Relaxed structures: Sc3InN4

In Sc3InN4, one In atom in 4 was replaced by Sn or Hg. All runs used one cell of 32 atoms, in which the atoms and the lattice relaxed.

Sn substituting for In in Sc3InN4 (Cmmm), 1 in 4, relaxed in LDA (Quantum ESPRESSO):
{"group": "Fmmm", "cell": {"a": 6.333, "b": 12.566, "c": 17.941}, "sites": [["In", "4a", 0, 0, 0], ["In", "8c", 0, 0.25, 0.25], ["N", "8i", 0, 0, 0.1285], ["N", "8i", 0, 0, 0.3752], ["N", "16k", 0.25, 0.1208, 0.25], ["N", "16m", 0, 0.2493, 0.1212], ["N", "16o", 0.2434, 0.126, 0.5], ["Sc", "8h", 0, 0.2484, 0], ["Sc", "8i", 0, 0, 0.2499], ["Sc", "32p", 0.249, 0.1255, 0.1259], ["Sn", "4b", 0, 0, 0.5]]}

Hg substituting for In in Sc3InN4 (Cmmm), 1 in 4, relaxed in LDA (Quantum ESPRESSO):
{"group": "Fmmm", "cell": {"a": 6.366, "b": 12.592, "c": 18.001}, "sites": [["Hg", "4a", 0, 0, 0], ["In", "4b", 0, 0, 0.5], ["In", "8c", 0, 0.25, 0.25], ["N", "8i", 0, 0, 0.1329], ["N", "8i", 0, 0, 0.3724], ["N", "16k", 0.25, 0.121, 0.25], ["N", "16m", 0, 0.2485, 0.1217], ["N", "16o", 0.2409, 0.1333, 0.5], ["Sc", "8h", 0, 0.247, 0], ["Sc", "8i", 0, 0, 0.251], ["Sc", "32p", 0.2487, 0.1249, 0.1247]]}
